Hexagonal Ta4ZrN5 from first principles

Ta4ZrN5 was derived from Ta4NbN5 (P-6m2; itself made from TaN by substitution) by replacing Nb by Zr.

r2SCAN: meta-GGA DFT (VASP), gave the structure
PET-OMat-S: machine-learned potential, relaxed for itself

Computing times, on virtual CPUs of a shared server
Method | k-points | One run
r2SCAN (VASP) | 14×14×3 | 2.7 min on 2 CPUs
PET-OMat-S | n/a | under 1 s on 1 CPU
One run is the wall time to compute the 10-atom cell from scratch, at fixed geometry with those k-points, plus any analysis of its bands, orbitals and charges, which differs between methods.

The density of states is a broadened average over interpolated bands, and can be 20% or more from the value at the Fermi level itself.

Hexagonal, P-6m2 (No. 187), with a = 2.970 Å, c = 14.499 Å
N 2i (2/3, 1/3, 0.3022), 2i (2/3, 1/3, 0.1073), 1f (2/3, 1/3, 1/2)
Zr 1a (0, 0, 0)
Ta 2g (0, 0, 0.2019), 2g (0, 0, 0.4006)

Formation energy (eV/atom): r2SCAN gives −1.382, PET-OMat-S gives −1.255
Volume per atom (Å³): r2SCAN gives 11.08, PET-OMat-S gives 11.19
Bulk modulus (GPa): PET-OMat-S gives 308
Density of states at E_F (states/eV per atom): r2SCAN gives 0.21

It has no band gap in r2SCAN, and the states at the Fermi level are mainly Ta d and Zr d.

At 0 K, PET-OMat-S finds no imaginary vibration in a supercell of 40 atoms.